Orthorhombic Sr3MgNi4O8 from first principles

The starting structure is that of Sr3CaCu4O8 (Pmmm), with Cu replaced by Ni, and Ca replaced by Mg.

Method
VASP relaxed the atoms and the lattice in PBE+U, with PBE PAW potentials (O, Mg, Ni_pv, Sr_sv), a 520 eV cutoff, Gaussian smearing of 0.05 eV, U = 6.2 eV on Ni d and 7×6×2 k-points along the computed cell's own vectors. r2SCAN was run once at that geometry, with no U, from the same starting spins. The spins are collinear and spin–orbit coupling is left out, so no moment has an orbital part. An atom's moment is the part within a sphere round it, so the atoms' moments needn't add up to the cell's. In a test, such moments on V to Ni lay typically 0.2 to 0.4 μB from measured ordered moments. In a test, a search of spin orders like the one below ended with antiparallel spins for three in four known antiferromagnets, and with parallel ones for seven in eight ferromagnets.

Computing times, on virtual CPUs of a shared Intel Xeon server
Method | k-points | Work | Runs | Total CPU time
PBE+U (VASP) | 7×6×2 | 1 cell of 16 atoms, relaxed | 12 | 8.1 h
r2SCAN (VASP) | 7×6×2 | 1 cell of 16 atoms, fixed geometry | 1 | 6.2 h
A total includes any relaxation, mostly from another method's geometry, and further runs for band edges, spin states, other properties or references, whose cells and meshes can differ.

A machine-learned potential finds that the relaxed structure, once disturbed, distorts and gains about 121 meV per atom or more. In a metal, r2SCAN tends to overstate moments. The PBE+U formation energy is against the pure elements, each relaxed by the same method but with no U on Ni. It includes the fitted corrections of Wang et al. (2021) that the Materials Project uses: −0.687 eV for each O and −2.541 eV for each Ni. In a test on known compounds, such values lay typically 0.05 eV per atom from measured enthalpies, and over 0.18 in one case of ten. It doesn't show whether the crystal is stable against other compounds.

Results
Net spin moment of the 16-atom cell: PBE+U gives 0.00 μB, r2SCAN gives 0.18 μB
Formation energy: PBE+U gives −1.859 eV/atom
Volume: PBE+U gives 13.05 Å³ per atom

In PBE+U the state given has antiparallel spins that cancel, and no gap or one of under 0.1 eV. Its spins started with sizes of 3 μB on Ni. The crystal was first relaxed from a start with parallel spins, and two other patterns of signs were then tried at that geometry. The lower lay 206 meV per atom of Ni below the first state, so it was relaxed in its turn and is the one given. The first had parallel spins, with a net moment of 5.01 μB for this cell. An order that wasn't tried may lie lower. The relaxation kept the symmetry of the atoms and their starting spins. Any distortions of under 0.02 Å were then averaged out. r2SCAN reached another spin state than PBE+U did.

Structure
The crystal is orthorhombic (Pmmm). Its 16-atom cell in POSCAR format:
Sr3MgNi4O8
1.0
3.2727 0 0
0 4.0606 0
0 0 15.7097
O Mg Ni Sr
8 1 4 3
Direct
0 0.5 0.8937
0 0.5 0.1063
0 0.5 0.3694
0 0.5 0.6306
0 0 0
0 0 0.2407
0 0 0.5
0 0 0.7593
0.5 0.5 0
0 0 0.882
0 0 0.118
0 0 0.3714
0 0 0.6286
0.5 0.5 0.2407
0.5 0.5 0.5
0.5 0.5 0.7593

Spin moments in μB, in the same order of atoms:
PBE+U: 0.05 −0.05 0.05 −0.05 0.00 −0.02 0.00 0.02 0.00 1.70 −1.70 1.72 −1.72 0.00 0.00 0.00
r2SCAN: −0.05 −0.01 −0.02 0.16 −0.04 0.10 0.03 −0.09 0.00 −1.43 1.05 −0.88 1.35 0.00 0.00 0.00